Computed properties of YNiNS (R-3m)

This crystal was derived from YZnPS (R-3m) by replacing P by N, then replacing Zn by Ni.

How was it computed?
The geometry is from r2SCAN+D3(BJ) (our DFT code, 500 eV cutoff) under symmetry constraints. Values from the hybrid HSE06+D3(BJ) (our DFT code) and rVV10 (our DFT code) follow a separate relaxation.

Computing times, on virtual CPUs of a shared AMD EPYC server
Method | k-points | One run
r2SCAN+D3(BJ) (our DFT code) | 11×11×11 | 91 s on 1 CPU
rVV10 (our DFT code) | 11×11×11 | 54 s on 1 CPU
r2SCAN (our DFT code) | 11×11×11 | 60 s on 1 CPU
MVS (VASP) | 11×11×11 | not given
HSE06+D3(BJ) (our DFT code) | 10×10×10 | 38 s on 16 CPUs
One run is the wall time to compute the 8-atom cell from scratch, at fixed geometry with those k-points, plus any analysis of its bands, orbitals and charges, which differs between methods.

A machine-learned potential finds that this structure, once disturbed, distorts and gains at least 212 meV per atom. The properties listed below are for a state with no moment on Ni. The formation energy's elemental references include the S8 molecule. HSE06+D3(BJ) (our DFT code): In tests on layered crystals, this functional made a layer's own lattice about 1% too small, and put the layers about 3% too close. HSE06+D3(BJ) tends to make a metal's bands too wide and its moments too large, so a GGA is often nearer to measurement. The density of states is a broadened average over interpolated bands, and can be 20% or more from the value at the Fermi level itself.

Where are the atoms?
Trigonal, R-3m (No. 166, hexagonal axes), with a = 3.648 Å, c = 34.233 Å
N 6c (0, 0, 0.3682)
S 6c (0, 0, 0.2105)
Ni 6c (0, 0, 0.3152)
Y 6c (0, 0, 0.0797)

What does the calculation predict?
Property | r2SCAN+D3(BJ) | HSE06+D3(BJ) | rVV10
Formation energy (eV/atom) | −0.879 | −0.769 | −0.800
Volume per atom (Å³) | 16.44 | 15.87 | 17.02
Density of states at E_F (states/eV per atom) | 0.52 | 0.23 | 0.60
Highest phonon at Γ (cm⁻¹) | 601 | n/a | 557

It has no band gap in r2SCAN+D3(BJ). It has none in HSE06+D3(BJ) either.

What is known of its stability?
At 0 K, r2SCAN+D3(BJ) finds no imaginary vibration at the zone centre, though rVV10 finds it unstable, with imaginary vibration at the zone centre (down to 31i cm⁻¹).